Ni4Hf4Ge7 (I4/mmm)

The starting structure is that of Fe4Hf4Ge7 (I4/mmm), with Fe replaced by Ni.

Method
VASP relaxed the atoms and the lattice in PBE, with PBE PAW potentials (Ni_pv, Ge_d, Hf_pv), a 520 eV cutoff, Gaussian smearing of 0.1 eV and 5×5×5 k-points along the computed cell's own vectors. The spins are collinear and spin–orbit coupling is left out, so no moment has an orbital part. An atom's moment is the part within a sphere round it, so the atoms' moments needn't add up to the cell's.

Computing times, on virtual CPUs of a shared server
Method | k-points | Work | Runs | Total CPU time
PBE (VASP) | 5×5×5 | 1 cell of 30 atoms, relaxed | 4 | 12 h
A total includes any relaxation, mostly from another method's geometry, and further runs for band edges, spin states, other properties or references, whose cells and meshes can differ.

The PBE formation energy is against the pure elements, each relaxed by the same method, and has no fitted corrections. In a test on known compounds, such values lay typically 0.05 eV per atom from measured enthalpies, and over 0.18 in one case of ten. It doesn't show whether the crystal is stable against other compounds.

Structure
The crystal is tetragonal, I4/mmm (No. 139), with a = 13.229 Å, c = 5.267 Å. These and the sites are of the conventional cell, and the computed one has 30 atoms.

Element | Site | Position | Spin moment in PBE (μB)
Ni | 16k | 0.1483, 0.3517, 1/4 | 0.00
Ge | 8h | 0.2942, 0.2942, 0 | 0.00
Ge | 8i | 0, 0.2878, 0 | 0.00
Ge | 8j | 0.0937, 1/2, 0 | 0.00
Ge | 4e | 0, 0, 0.2486 | 0.00
Hf | 8h | 0.1375, 0.1375, 0 | 0.00
Hf | 8j | 0, 0.1935, 1/2 | 0.00

Results
Property | Method and value
Net spin moment of the 30-atom cell | PBE gives 0.00 μB
Formation energy | PBE gives −0.548 eV/atom
Volume | PBE gives 15.36 Å³ per atom

In PBE the state given has no atom with a moment of 0.1 μB or more, and no gap or one of under 0.1 eV. Its spins started with sizes of 1.5 μB on Ni. The crystal was first relaxed from a start with parallel spins, and two other patterns of signs were then tried at that geometry. Both ended with much the same moments as the first. An order that wasn't tried may lie lower. The relaxation kept the symmetry of the atoms and their starting spins. Any distortions of under 0.02 Å were then averaged out.